Relaxed structures: Nb3Au

In Nb3Au, a fraction x of the Nb atoms was replaced by Hf. Every composition used one cell of 8 atoms with 6 of these sites, and the atoms and the lattice relaxed.

HfNb5Au2 (P-4m2), relaxed in PBEsol (our DFT code):
{"group": "P-4m2", "cell": {"a": 5.192, "c": 5.257}, "sites": [["Au", "2g", 0, 0.5, 0.2377], ["Hf", "1a", 0, 0, 0], ["Nb", "1d", 0, 0, 0.5], ["Nb", "4k", 0.2481, 0.5, 0.7364]]}

HfNb5Au2 (P-4m2), relaxed in r2SCAN+rVV10 (our DFT code):
{"group": "P-4m2", "cell": {"a": 5.214, "c": 5.287}, "sites": [["Au", "2g", 0, 0.5, 0.236], ["Hf", "1a", 0, 0, 0], ["Nb", "1d", 0, 0, 0.5], ["Nb", "4k", 0.2481, 0.5, 0.7356]]}

Hf3Nb3Au2 (R32), relaxed in PBEsol (our DFT code):
{"group": "R32", "cell": {"a": 7.443, "c": 9.217}, "sites": [["Au", "6c", 0, 0, 0.243], ["Hf", "9d", 0, 0.7446, 0], ["Nb", "9e", 0, 0.2408, 0.5]]}

Hf3Nb3Au2 (R32), relaxed in BEEF-vdW (VASP):
{"group": "R32", "cell": {"a": 7.545, "c": 9.361}, "sites": [["Au", "6c", 0, 0, 0.2422], ["Hf", "9d", 0, 0.7442, 0], ["Nb", "9e", 0, 0.2401, 0.5]]}

Hf3Nb3Au2 (R32), relaxed in WC (GPAW):
{"group": "R32", "cell": {"a": 7.457, "c": 9.25}, "sites": [["Au", "6c", 0, 0, 0.2427], ["Hf", "9d", 0, 0.7444, 0], ["Nb", "9e", 0, 0.2401, 0.5]]}

Hf3Nb3Au2 (R32), relaxed in r2SCAN+rVV10 (our DFT code):
{"group": "R32", "cell": {"a": 7.472, "c": 9.266}, "sites": [["Au", "6c", 0, 0, 0.2418], ["Hf", "9d", 0, 0.7443, 0], ["Nb", "9e", 0, 0.2401, 0.5]]}

Hf3Nb3Au2 (R32), relaxed in HSE06 (our DFT code):
{"group": "R32", "cell": {"a": 7.484, "c": 9.339}, "sites": [["Au", "6c", 0, 0, 0.2413], ["Hf", "9d", 0, 0.7434, 0], ["Nb", "9e", 0, 0.237, 0.5]]}

Hf5NbAu2 (P-4m2), relaxed in PBEsol (our DFT code):
{"group": "P-4m2", "cell": {"a": 5.373, "c": 5.319}, "sites": [["Au", "2g", 0, 0.5, 0.2536], ["Hf", "1c", 0.5, 0.5, 0.5], ["Hf", "4j", 0, 0.2512, 0.7544], ["Nb", "1b", 0.5, 0.5, 0]]}

Hf5NbAu2 (P-4m2), relaxed in r2SCAN+rVV10 (our DFT code):
{"group": "P-4m2", "cell": {"a": 5.398, "c": 5.337}, "sites": [["Au", "2g", 0, 0.5, 0.2538], ["Hf", "1c", 0.5, 0.5, 0.5], ["Hf", "4j", 0, 0.2513, 0.7543], ["Nb", "1b", 0.5, 0.5, 0]]}

Hf3Au (Pm-3n), relaxed in r2SCAN (our DFT code):
{"group": "Pm-3n", "cell": {"a": 5.44}, "sites": [["Au", "2a", 0, 0, 0], ["Hf", "6c", 0, 0.5, 0.25]]}

Hf3Au (Pm-3n), relaxed in PBEsol (our DFT code):
{"group": "Pm-3n", "cell": {"a": 5.395}, "sites": [["Au", "2a", 0, 0, 0], ["Hf", "6c", 0, 0.5, 0.25]]}

Hf3Au (Pm-3n), relaxed in BEEF-vdW (VASP):
{"group": "Pm-3n", "cell": {"a": 5.48}, "sites": [["Au", "2a", 0, 0, 0], ["Hf", "6c", 0, 0.5, 0.25]]}

Hf3Au (Pm-3n), relaxed in r2SCAN+rVV10 (our DFT code):
{"group": "Pm-3n", "cell": {"a": 5.417}, "sites": [["Au", "2a", 0, 0, 0], ["Hf", "6c", 0, 0.5, 0.25]]}

Hf3Au (Pm-3n), relaxed in HSE06 (our DFT code):
{"group": "Pm-3n", "cell": {"a": 5.465}, "sites": [["Au", "2a", 0, 0, 0], ["Hf", "6c", 0, 0.5, 0.25]]}
